Relaxed structures: La2Se2HI

Biaxial strain was applied to La2Se2HI in the (100) plane. Positive strain is tensile. Indices refer to the conventional cell of the ordered crystal (Pmm2). The atoms and the rest of the lattice relaxed, so that the only stress is the imposed one.

La2Se2HI (Pmm2), relaxed in PBEsol (Quantum ESPRESSO):
{"group": "Pmm2", "cell": {"a": 4.005, "b": 4.097, "c": 9.655}, "sites": [["H", "1a", 0, 0, 0.671], ["I", "1c", 0.5, 0, 0.1548], ["La", "1a", 0, 0, 0.9045], ["La", "1c", 0.5, 0, 0.5337], ["Se", "1b", 0, 0.5, 0.4416], ["Se", "1d", 0.5, 0.5, 0.7944]]}

La2Se2HI (Pmm2), -1% biaxial strain in the (100) plane, relaxed in PBEsol (Quantum ESPRESSO):
{"group": "Pmm2", "cell": {"a": 4.021, "b": 4.056, "c": 9.559}, "sites": [["H", "1a", 0, 0, 0.6706], ["I", "1c", 0.5, 0, 0.1572], ["La", "1a", 0, 0, 0.9059], ["La", "1c", 0.5, 0, 0.5327], ["Se", "1b", 0, 0.5, 0.4392], ["Se", "1d", 0.5, 0.5, 0.7944]]}

La2Se2HI (Pmm2), +1% biaxial strain in the (100) plane, relaxed in PBEsol (Quantum ESPRESSO):
{"group": "Pmm2", "cell": {"a": 3.99, "b": 4.138, "c": 9.752}, "sites": [["H", "1a", 0, 0, 0.6713], ["I", "1c", 0.5, 0, 0.152], ["La", "1a", 0, 0, 0.9031], ["La", "1c", 0.5, 0, 0.5349], ["Se", "1b", 0, 0.5, 0.4443], ["Se", "1d", 0.5, 0.5, 0.7945]]}

La2Se2HI (Pmm2), +2% biaxial strain in the (100) plane, relaxed in PBEsol (Quantum ESPRESSO):
{"group": "Pmm2", "cell": {"a": 3.978, "b": 4.179, "c": 9.848}, "sites": [["H", "1a", 0, 0, 0.6716], ["I", "1c", 0.5, 0, 0.1488], ["La", "1a", 0, 0, 0.9015], ["La", "1c", 0.5, 0, 0.5362], ["Se", "1b", 0, 0.5, 0.4472], ["Se", "1d", 0.5, 0.5, 0.7946]]}

La2Se2HI (Pmm2), +2% biaxial strain in the (100) plane, other dimensions held, relaxed in PBEsol (Quantum ESPRESSO):
{"group": "Pmm2", "cell": {"a": 4.005, "b": 4.179, "c": 9.848}, "sites": [["H", "1a", 0, 0, 0.6714], ["I", "1c", 0.5, 0, 0.1479], ["La", "1a", 0, 0, 0.9012], ["La", "1c", 0.5, 0, 0.5365], ["Se", "1b", 0, 0.5, 0.4482], ["Se", "1d", 0.5, 0.5, 0.7949]]}
